Computed properties of YScPt2 (Fm-3m)

The starting structure is a calculated one from the Alexandria database (agm002735320).

Method
Our DFT code relaxed the cell in r2SCAN, with our DFT code's soft PAW datasets, plane waves to 500 eV, Gaussian smearing of 0.1 eV. That geometry also served for the hybrid HSE06 (our DFT code). A copy was also relaxed with PBEsol (our DFT code) and the machine-learned potential PET-OMat-S.

Computing times, on virtual CPUs of a shared AMD EPYC server
Method | k-points | One run
r2SCAN (our DFT code) | 10×10×10 | 24 s on 1 CPU
r2SCAN (VASP) | 10×10×10 | not given
PBEsol (our DFT code) | 10×10×10 | 17 s on 1 CPU
r2SCAN+SOC (our DFT code) | 10×10×10 | 45 s on 1 CPU
r2SCAN-L (VASP) | 10×10×10 | not given
HSE06 (our DFT code) | 10×10×10 | 30 s on 8 CPUs
HSEsol (our DFT code) | 10×10×10 | 42 s on 8 CPUs
PET-OMat-S | n/a | under 1 s on 1 CPU
One run is the wall time to compute the 4-atom cell from scratch, at fixed geometry with those k-points, plus any analysis of its bands, orbitals and charges, which differs between methods.

The Fermi velocity is from interpolated bands, which at times puts it 10 to 20% too low. HSE06 tends to make a metal's bands too wide and its moments too large, so a GGA is often nearer to measurement. The density of states is a broadened average over interpolated bands, and can be 20% or more from the value at the Fermi level itself.

Structure
{"space_group": "Fm-3m (No. 225)", "abc_angstrom": [6.779, 6.779, 6.779], "angles": [90, 90, 90], "sites": [["Sc", "4b", 0, 0, 0.5], ["Y", "4a", 0, 0, 0], ["Pt", "8c", 0.25, 0.25, 0.25]]}

Properties
Property | r2SCAN | HSE06 | PBEsol | PET-OMat-S
Formation energy (eV/atom) | −1.267 | n/a | −1.145 | −1.176
Volume per atom (Å³) | 19.47 | n/a | 18.99 | 19.78
Bulk modulus (GPa) | n/a | n/a | 134 | 120
Density of states at E_F (states/eV per atom) | 0.55 | 0.46 | 0.61 | n/a
Shear modulus (GPa) | n/a | n/a | 26 | 17
Debye temperature from elasticity (K) | n/a | n/a | 190 | 155
Highest phonon at Γ (cm⁻¹) | n/a | n/a | 215 | 206
Mean Fermi velocity (10⁵ m/s) | 7.5 | 9.1 | 6.7 | n/a

It has no band gap in r2SCAN. It has none in HSE06 or HSEsol either.

Stability
At 0 K, PBEsol finds no imaginary vibration at the zone centre, though PET-OMat-S finds a vibration that is very soft or unstable.